Relaxed structures: Sn5S2SeTe2

Hydrostatic pressure was applied to Sn5S2SeTe2. The atoms and the lattice relaxed at each pressure.

Sn5S2SeTe2 (I4mm), at 1.5 GPa, relaxed in PBE (VASP):
{"group": "I4mm", "cell": {"a": 4.293, "c": 31.036}, "sites": [["S", "2a", 0, 0, 0.0991], ["S", "2a", 0, 0, 0.8953], ["Se", "2a", 0, 0, 0.6945], ["Sn", "2a", 0, 0, 0.0122], ["Sn", "2a", 0, 0, 0.1957], ["Sn", "2a", 0, 0, 0.3989], ["Sn", "2a", 0, 0, 0.6049], ["Sn", "2a", 0, 0, 0.8098], ["Te", "2a", 0, 0, 0.2937], ["Te", "2a", 0, 0, 0.4958]]}

Sn5S2SeTe2 (I4mm), at 3 GPa, relaxed in PBE (VASP):
{"group": "I4mm", "cell": {"a": 4.257, "c": 30.514}, "sites": [["S", "2a", 0, 0, 0.0986], ["S", "2a", 0, 0, 0.8968], ["Se", "2a", 0, 0, 0.696], ["Sn", "2a", 0, 0, 0.01], ["Sn", "2a", 0, 0, 0.1949], ["Sn", "2a", 0, 0, 0.399], ["Sn", "2a", 0, 0, 0.6045], ["Sn", "2a", 0, 0, 0.8095], ["Te", "2a", 0, 0, 0.294], ["Te", "2a", 0, 0, 0.4968]]}

Sn5S2SeTe2 (I4mm), at 4.5 GPa, relaxed in PBE (VASP):
{"group": "I4mm", "cell": {"a": 4.225, "c": 30.074}, "sites": [["S", "2a", 0, 0, 0.0981], ["S", "2a", 0, 0, 0.8983], ["Se", "2a", 0, 0, 0.6975], ["Sn", "2a", 0, 0, 0.0075], ["Sn", "2a", 0, 0, 0.1942], ["Sn", "2a", 0, 0, 0.3991], ["Sn", "2a", 0, 0, 0.6042], ["Sn", "2a", 0, 0, 0.8091], ["Te", "2a", 0, 0, 0.2941], ["Te", "2a", 0, 0, 0.4978]]}

Sn5S2SeTe2 (I4mm), at 6 GPa, relaxed in PBE (VASP):
{"group": "I4mm", "cell": {"a": 4.195, "c": 29.703}, "sites": [["S", "2a", 0, 0, 0.0976], ["S", "2a", 0, 0, 0.8995], ["Se", "2a", 0, 0, 0.6993], ["Sn", "2a", 0, 0, 0.0049], ["Sn", "2a", 0, 0, 0.1935], ["Sn", "2a", 0, 0, 0.3993], ["Sn", "2a", 0, 0, 0.6041], ["Sn", "2a", 0, 0, 0.8083], ["Te", "2a", 0, 0, 0.2944], ["Te", "2a", 0, 0, 0.4991]]}
